Computed properties of Ca3MnReS7 (I4mm)

Ca3MnReS7 was modelled from Ca3MnReO7 (I4mm; itself made from Ca3Mn2O7 by substitution) by replacing O by S.

Method
The geometry is from PBEsol (VASP, 520 eV cutoff) under symmetry constraints.

Computing times, on virtual CPUs of a shared server
Method | k-points | One run
PBEsol (VASP) | 7×7×7 | 4 min on 16 CPUs
One run is the wall time to compute the 12-atom cell from scratch, at fixed geometry with those k-points, plus any analysis of its bands, orbitals and charges, which differs between methods.

A machine-learned potential finds that this structure, once disturbed, distorts and gains at least 119 meV per atom. The density of states is a broadened average over interpolated bands, and can be 20% or more from the value at the Fermi level itself. In a related crystal, the spin moment per atom still moved on a denser k-mesh. The formation energy's elemental references include antiferromagnetic fcc Mn and the S8 molecule. The spins were started parallel, and another order may lie lower.

Properties
Property | PBEsol
Formation energy (eV/atom) | −1.018
Spin moment per atom (μB) | 0.30
Volume per atom (Å³) | 20.80
Density of states within 0.4 eV of E_F (states/eV per atom) | 0.44

It has no band gap in PBEsol, and the states at the Fermi level are mainly Re d and S p.

Structure
The crystal is tetragonal (I4mm). Its primitive cell in POSCAR format:
Ca3MnReS7
1.0
0 -4.4599 0
-4.4599 0 0
2.23 -2.23 -12.5485
S Ca Mn Re
7 3 1 1
Direct
0.0058 0.9942 0.9884
0.7966 0.2034 0.4068
0.2078 0.7922 0.5845
0.9016 0.5984 0.1967
0.4016 0.0984 0.1967
0.1076 0.3924 0.7848
0.6076 0.8924 0.7848
0.4766 0.5234 0.0467
0.6887 0.3113 0.6226
0.3183 0.6817 0.3634
0.8837 0.1163 0.2326
0.104 0.896 0.7919